Tetragonal Mg8Bi from first principles

The starting structure is a calculated one from the Alexandria database (agm005548607).

Our DFT code relaxed the cell in r2SCAN, with our DFT code's soft PAW datasets, plane waves to 500 eV, Gaussian smearing of 0.1 eV. A copy was also relaxed with PBEsol (our DFT code), the machine-learned potential PET-OMat-S and r2SCAN+D3(BJ) (our DFT code).

Computing times, on virtual CPUs of a shared AMD EPYC server
Method | k-points | One run
r2SCAN (our DFT code) | 7×7×7 | 59 s on 1 CPU
r2SCAN (VASP) | 7×7×7 | not given
PBEsol (our DFT code) | 7×7×7 | 47 s on 1 CPU
MS-PBEl (VASP) | 7×7×7 | not given
r2SCAN+D3(BJ) (our DFT code) | 7×7×7 | 41 s on 1 CPU
HSE06 (our DFT code) | 7×7×7 | 53 s on 8 CPUs
HSEsol+SOC (our DFT code) | 7×7×7 | 4 min on 16 CPUs
PET-OMat-S | n/a | under 1 s on 1 CPU
One run is the wall time to compute the 9-atom cell from scratch, at fixed geometry with those k-points, plus any analysis of its bands, orbitals and charges, which differs between methods.

The density of states is a broadened average over interpolated bands, and can be 20% or more from the value at the Fermi level itself.

Tetragonal, I4/mmm (No. 139), with a = 9.757 Å, c = 4.429 Å
Mg 8h (0.329, 0.329, 0), 8i (0, 0.337, 0)
Bi 2a (0, 0, 0)

Property | r2SCAN | PBEsol | PET-OMat-S | r2SCAN+D3(BJ)
Formation energy (eV/atom) | −0.030 | −0.050 | −0.039 | −0.034
Volume per atom (Å³) | 23.42 | 23.31 | 23.76 | 22.82
Bulk modulus (GPa) | n/a | 39 | 40 | n/a
Density of states at E_F (states/eV per atom) | 0.38 | 0.41 | n/a | 0.38
Shear modulus (GPa) | n/a | 18 | 16 | n/a
Debye temperature from elasticity (K) | n/a | 276 | 262 | n/a
Highest phonon at Γ (cm⁻¹) | n/a | 227 | 230 | n/a

It has no band gap in r2SCAN, and the states at the Fermi level are mainly Mg p and Mg s. It has none in HSE06 or HSEsol+SOC either.

At 0 K, PBEsol finds no imaginary vibration at the zone centre.